Crystal record: Cs2AgYI6 (P4/mmm)

Cs2AgYI6 was built from Cs2AgBiI6 (P4/mmm; itself made from CsSnI3 by substitution) by replacing Bi by Y.

How was it computed?
VASP relaxed the cell in r2SCAN, with PBE PAW potentials (Y_sv, Ag, I, Cs_sv), a 450 eV cutoff, Gaussian smearing of 0.1 eV. A copy was also relaxed with PBEsol (VASP) and the machine-learned potential PET-OMAD-S.

Computing times, on virtual CPUs of a shared server
Method | k-points | One run
r2SCAN (VASP) | 6×6×3 | not given
r2SCAN (GPAW) | 6×6×3 | 16 min on 8 CPUs
PBEsol (VASP) | 6×6×3 | not given
PET-OMAD-S | n/a | under 1 s on 1 CPU
One run is the wall time to compute the 10-atom cell from scratch, at fixed geometry with those k-points, plus any analysis of its bands, orbitals and charges, which differs between methods.

A machine-learned potential finds that this structure, once disturbed, distorts and gains at least 26 meV per atom. Spin-orbit coupling is left out of the properties listed below, though the crystal holds I. The formation energy's elemental references include the I2 molecule.

Where are the atoms?
The crystal is tetragonal (P4/mmm). Its primitive cell in POSCAR format:
Cs2AgYI6
1.0
6.0341 0 0
0 6.0341 0
0 0 12.5385
Ag I Cs Y
1 6 2 1
Direct
0 0 0
0 0 0.2635
0 0.5 0
0.5 0 0
0 0 0.7365
0 0.5 0.5
0.5 0 0.5
0.5 0.5 0.2003
0.5 0.5 0.7997
0 0 0.5

What is known of its stability?
At 0 K, PET-OMAD-S finds it unstable, with imaginary vibration in a supercell of 40 atoms (down to 59i cm⁻¹).

What does the calculation predict?
Property | Method and value
Band gap (eV) | r2SCAN gives 0.44, PBEsol gives 0.00
Formation energy (eV/atom) | r2SCAN gives −1.548, PBEsol gives −1.374, PET-OMAD-S gives −1.333
Volume per atom (Å³) | r2SCAN gives 45.65, PBEsol gives 42.89, PET-OMAD-S gives 43.11
Bulk modulus (GPa) | PET-OMAD-S gives 15
Harmonic-mean electron mass (m_e) | r2SCAN gives 0.549

In r2SCAN the gap is indirect; the valence edge is mainly I p and Ag d; the conduction edge is mainly Y d.